Relaxed structures: ScHf3N2

One point defect at a time was put into ScHf3N2: Sc-on-Hf antisite; O interstitial. The perfect cell has 36 atoms. Its lattice was held, and the atoms relaxed.

A neutral Sc-on-Hf antisite in ScHf3N2 (P-3m1), 36-atom cell, relaxed in r2SCAN:
36
Lattice="-3.2314 5.5969 -5.1837 -6.4627 0 5.1837 3.2314 5.5969 5.1837" pbc="T T T"
Hf -4.859 4.657 -1.246
Hf -1.612 4.661 -1.249
Hf -3.24 7.461 -1.239
N -0.001 0.002 0.001
N -1.611 2.798 -0.004
N -6.463 5.594 0.003
N -3.237 5.598 -0.008
N -4.847 8.378 0.015
N -1.625 8.401 -0.002
Hf -1.616 0.948 1.249
Hf -3.245 3.713 1.211
Hf -8.071 6.532 1.241
Hf -4.854 6.523 1.246
Hf -1.609 6.551 1.211
Hf 0.001 9.323 1.244
Sc -6.466 3.731 1.269
Sc 0.011 3.728 1.25
Sc -3.24 9.333 1.262
Hf -6.456 1.873 3.941
Sc -3.225 1.862 3.921
Sc -6.463 7.468 3.911
Sc 0.008 7.453 3.916
Hf -4.843 10.259 3.942
Hf -4.852 4.67 3.95
Sc -1.603 4.657 3.969
Hf 1.616 4.671 3.954
Hf -3.241 7.468 3.956
N -4.837 2.805 5.177
N -6.46 5.598 5.179
N -3.241 5.603 5.191
N 0.016 5.604 5.196
N -4.847 8.393 5.184
N -1.617 8.384 5.177
Hf -3.226 3.725 6.426
Hf -4.865 6.536 6.436
Hf -1.605 6.526 6.428

A neutral Sc-on-Hf antisite in ScHf3N2 (P-3m1), 36-atom cell, relaxed in PBEsol:
36
Lattice="-3.2051 5.5515 -5.1545 -6.4103 0 5.1545 3.2051 5.5515 5.1545" pbc="T T T"
Hf -4.817 4.62 -1.237
Hf -1.6 4.624 -1.239
Hf -3.215 7.4 -1.229
N 0 0.003 0.001
N -1.598 2.775 -0.005
N -6.41 5.549 0.002
N -3.211 5.551 -0.008
N -4.809 8.313 0.013
N -1.612 8.333 -0.003
Hf -1.601 0.938 1.24
Hf -3.218 3.687 1.208
Sc 0.01 3.699 1.239
Hf -8.008 6.479 1.233
Hf -4.812 6.469 1.238
Hf -1.6 6.495 1.208
Hf 0 9.248 1.235
Sc -3.214 9.256 1.249
Sc -6.412 3.7 1.255
Sc -3.199 1.848 3.905
Hf -6.404 1.856 3.92
Hf -4.81 4.633 3.928
Sc -1.593 4.621 3.947
Hf 1.603 4.633 3.932
Sc -6.412 7.407 3.897
Hf -3.213 7.404 3.932
Sc 0.007 7.392 3.901
Hf -4.805 10.176 3.922
N -4.799 2.781 5.149
N -6.408 5.554 5.149
N -1.603 8.317 5.148
N -3.212 5.556 5.161
N 0.013 5.558 5.166
N -4.809 8.326 5.155
Hf -3.2 3.697 6.386
Hf -4.822 6.482 6.397
Hf -1.594 6.473 6.388

A neutral O interstitial in ScHf3N2 (P-3m1), 36-atom cell, relaxed in r2SCAN:
{"group": "R-3", "cell": {"a": 11.194, "c": 15.551}, "sites": [["Hf", "18f", 0.0001, 0.832, 0.7477], ["Hf", "18f", 0.0002, 0.8351, 0.4128], ["Hf", "18f", 0.0002, 0.1676, 0.9202], ["N", "3a", 0, 0, 0], ["N", "6c", 0, 0, 0.3272], ["N", "9e", 0, 0.5, 0], ["N", "18f", 0.0007, 0.4994, 0.3339], ["O", "3b", 0, 0, 0.5], ["Sc", "18f", 0.0003, 0.3329, 0.4143]]}

A neutral O interstitial in ScHf3N2 (P-3m1), 36-atom cell, relaxed in PBEsol:
{"group": "R-3", "cell": {"a": 11.103, "c": 15.464}, "sites": [["Hf", "18f", 0, 0.167, 0.9204], ["Hf", "18f", 0, 0.8318, 0.7479], ["Hf", "18f", 0, 0.1649, 0.5877], ["N", "3a", 0, 0, 0], ["N", "6c", 0, 0, 0.3274], ["N", "9e", 0, 0.5, 0], ["N", "18f", 0.0008, 0.4998, 0.3339], ["O", "3b", 0, 0, 0.5], ["Sc", "18f", 0.0001, 0.3329, 0.414]]}
